Relaxed structures: AuSn2Sb

One point defect at a time was put into AuSn2Sb: Au-on-Sn antisite; Sb-on-Au antisite; H interstitial. The perfect cell has 28 atoms. Its lattice was held, and the atoms relaxed.

A neutral Au-on-Sn antisite in AuSn2Sb (R-3m), 28-atom cell, relaxed in r2SCAN:
{"group": "R3", "cell": {"a": 11.163, "c": 20.056}, "sites": [["Au", "3a", 0, 0, 0.2513], ["Au", "3a", 0, 0, 0.9996], ["Au", "9b", 0.0502, 0.8101, 0.6679], ["Au", "9b", 0.1492, 0.437, 0.9979], ["Sb", "3a", 0, 0, 0.5013], ["Sb", "9b", 0.0462, 0.8193, 0.1716], ["Sb", "9b", 0.1432, 0.4284, 0.5003], ["Sn", "3a", 0, 0, 0.7423], ["Sn", "9b", 0.0471, 0.8111, 0.4069], ["Sn", "9b", 0.0493, 0.8095, 0.9254], ["Sn", "9b", 0.1355, 0.4287, 0.7393], ["Sn", "9b", 0.1453, 0.4268, 0.2592]]}

A neutral Au-on-Sn antisite in AuSn2Sb (R-3m), 28-atom cell, relaxed in PBEsol:
{"group": "R3", "cell": {"a": 11.092, "c": 19.789}, "sites": [["Au", "3a", 0, 0, 0.0002], ["Au", "3a", 0, 0, 0.2524], ["Au", "9b", 0.0513, 0.811, 0.6681], ["Au", "9b", 0.1497, 0.4381, 0.9971], ["Sb", "3a", 0, 0, 0.5005], ["Sb", "9b", 0.0442, 0.8207, 0.172], ["Sb", "9b", 0.1429, 0.4281, 0.5007], ["Sn", "3a", 0, 0, 0.7413], ["Sn", "9b", 0.0466, 0.8099, 0.4058], ["Sn", "9b", 0.0486, 0.8095, 0.9267], ["Sn", "9b", 0.1336, 0.4284, 0.738], ["Sn", "9b", 0.1467, 0.4275, 0.2601]]}

A neutral Sb-on-Au antisite in AuSn2Sb (R-3m), 28-atom cell, relaxed in r2SCAN:
{"group": "R-3", "cell": {"a": 11.163, "c": 20.056}, "sites": [["Au", "18f", 0.0443, 0.8089, 0.667], ["Sb", "3a", 0, 0, 0], ["Sb", "3b", 0, 0, 0.5], ["Sb", "18f", 0.0526, 0.8153, 0.1633], ["Sn", "6c", 0, 0, 0.2577], ["Sn", "18f", 0.0466, 0.8106, 0.4079], ["Sn", "18f", 0.0536, 0.7994, 0.9237]]}

A neutral Sb-on-Au antisite in AuSn2Sb (R-3m), 28-atom cell, relaxed in PBEsol:
{"group": "R-3", "cell": {"a": 11.092, "c": 19.789}, "sites": [["Au", "18f", 0.0437, 0.8089, 0.6666], ["Sb", "3a", 0, 0, 0], ["Sb", "3b", 0, 0, 0.5], ["Sb", "18f", 0.0528, 0.817, 0.1626], ["Sn", "6c", 0, 0, 0.2588], ["Sn", "18f", 0.0466, 0.8099, 0.4076], ["Sn", "18f", 0.0548, 0.7979, 0.9244]]}

A neutral H interstitial in AuSn2Sb (R-3m), 28-atom cell, relaxed in r2SCAN:
29
Lattice="2.1096 -6.0899 6.6854 -4.2192 -4.8719 -6.6854 6.3288 -1.218 -6.6854" pbc="T T T"
H 3.101 -6.842 -9.224
Sn 1.955 -5.961 -7.959
Au 2.239 -8.609 -6.778
Au -4.165 -4.884 -6.737
Au 4.232 -4.878 -6.693
Au -0.102 -4.814 -6.594
Sn 0.187 -7.475 -5.356
Sn 6.379 -3.68 -5.26
Sn 2.179 -11.016 -5.236
Sn 4.249 -7.324 -5.206
Sn -2.153 -3.598 -5.172
Sn 2.155 -3.633 -5.162
Sb -1.873 -6.194 -3.579
Sb 0.074 -9.79 -3.371
Sb 2.111 -6.096 -3.38
Sb 6.392 -6.107 -3.388
Sb 0.009 -2.424 -3.367
Sb 4.212 -9.772 -3.313
Sb 4.303 -2.46 -3.345
Sn -2.02 -8.56 -1.572
Sn 4.279 -4.923 -1.561
Sn 2.106 -8.507 -1.477
Sn 6.357 -8.527 -1.516
Sn -0.001 -4.867 -1.53
Sn 2.151 -1.258 -1.524
Au 2.167 -3.702 -0.076
Au 0.014 -7.284 -0.019
Au 4.257 -7.325 -0.024
Sn 2.162 -6.098 1.454

A neutral H interstitial in AuSn2Sb (R-3m), 28-atom cell, relaxed in PBEsol:
29
Lattice="2.0963 -6.0515 6.5964 -4.1926 -4.8412 -6.5964 6.2889 -1.2103 -6.5964" pbc="T T T"
H 2.918 -6.847 -9.281
Sn 1.965 -5.943 -7.838
Au 2.244 -8.56 -6.712
Au -4.109 -4.848 -6.649
Au 4.194 -4.839 -6.592
Au -0.097 -4.805 -6.469
Sn 0.187 -7.445 -5.308
Sn 2.187 -10.941 -5.192
Sn 6.345 -3.66 -5.226
Sn 4.204 -7.272 -5.133
Sn 2.131 -3.616 -5.097
Sn -2.145 -3.542 -5.106
Sb -1.837 -6.136 -3.531
Sb 0.097 -9.736 -3.325
Sb 2.067 -6.063 -3.313
Sb 6.363 -6.058 -3.342
Sb 4.276 -2.453 -3.315
Sb 0.018 -2.396 -3.309
Sb 4.178 -9.696 -3.242
Sn -1.977 -8.498 -1.546
Sn 6.331 -8.463 -1.464
Sn 4.258 -4.9 -1.526
Sn -0.025 -4.818 -1.474
Sn 2.165 -1.252 -1.482
Sn 2.091 -8.467 -1.402
Au 2.16 -3.687 -0.084
Au 4.239 -7.28 -0.011
Au 0.013 -7.215 -0.001
Sn 2.159 -6.055 1.427
